Relaxed structures: WMoN2

In WMoN2, every Mo atom was replaced by V, Cr or Ta. Each began in the structure of WMoN2, and the atoms and the lattice relaxed within its symmetry.

WVN2 (P-3m1), relaxed in PBE (Quantum ESPRESSO):
{"group": "P-3m1", "cell": {"a": 2.812, "c": 5.536}, "sites": [["N", "2d", "1/3", "2/3", 0.7363], ["V", "1b", 0, 0, 0.5], ["W", "1a", 0, 0, 0]]}

WCrN2 (P-3m1), spin-polarized, unstable to distortion according to a learned potential, relaxed in PBE (Quantum ESPRESSO):
{"group": "P-3m1", "cell": {"a": 2.803, "c": 5.438}, "sites": [["Cr", "1b", 0, 0, 0.5], ["N", "2d", "1/3", "2/3", 0.7328], ["W", "1a", 0, 0, 0]]}

WCrN2 (P-3m1), held on the lattice of WMoN2, spin-polarized, relaxed in PBE (Quantum ESPRESSO):
{"group": "P-3m1", "cell": {"a": 2.856, "c": 5.74}, "sites": [["Cr", "1b", 0, 0, 0.5], ["N", "2d", "1/3", "2/3", 0.7365], ["W", "1a", 0, 0, 0]]}
